Computed properties of Al5AsP3Sb (Cm)

Al5AsP3Sb was built from Al5As4Sb (Imm2; itself made from AlAs by substitution) by replacing 75% of the As by P in an ordered pattern.

How was it computed?
r2SCAN: meta-GGA DFT (VASP), gave the structure
HSE06: hybrid DFT (VASP), at the r2SCAN geometry
PBEsol: plane-wave DFT (VASP), relaxed for itself

Computing times, on virtual CPUs of a shared Intel Xeon server
Method | k-points | One run
r2SCAN (VASP) | 7×7×7 | 5.6 min on 2 CPUs
PBEsol (VASP) | 7×7×7 | 2.7 min on 1 CPU
mTASK (VASP) | 7×7×7 | 8.7 min on 1 CPU
HSE06 (VASP) | 4×4×4 | 4.1 min on 16 CPUs
One run is the wall time to compute the 10-atom cell from scratch, at fixed geometry with those k-points, plus any analysis of its bands, orbitals and charges, which differs between methods.

Spin-orbit coupling is left out of the properties listed below, though the crystal holds Sb. The formation energy's elemental references include orthorhombic P.

Where are the atoms?
data_Al5AsP3Sb
_symmetry_space_group_name_H-M 'Cm'
_symmetry_Int_Tables_number 8
_cell_length_a 20.766
_cell_length_b 3.992
_cell_length_c 5.645
_cell_angle_alpha 90
_cell_angle_beta 105.77
_cell_angle_gamma 90
loop_
_atom_site_label
_atom_site_fract_x
_atom_site_fract_y
_atom_site_fract_z
Al1 0.6073 0 0.6218
Al2 0 0 0.9583
Al3 0.3896 0 0.4045
Al4 0.803 0 0.8165
Al5 0.2 0 0.197
P1 0.1037 0 0.852
P2 0.8961 0 0.6459
P3 0.2972 0 0.0483
As1 0.7045 0 0.4554
Sb1 0.4986 0 0.2504

What is known of its stability?
At 0 K, PBEsol finds no imaginary vibration at the zone centre.

What does the calculation predict?
Property | r2SCAN | HSE06 | PBEsol
Band gap (eV) | 0.94 | 1.28 | 0.55
Formation energy (eV/atom) | −0.590 | n/a | −0.423
Volume per atom (Å³) | 22.52 | n/a | 22.47
Bulk modulus (GPa) | 79 | n/a | 75

In r2SCAN the gap is direct; the valence edge is mainly Sb p; the conduction edge is mainly Al p and P s. mTASK in the program VASP disagrees on the band gap, giving 1.63 eV.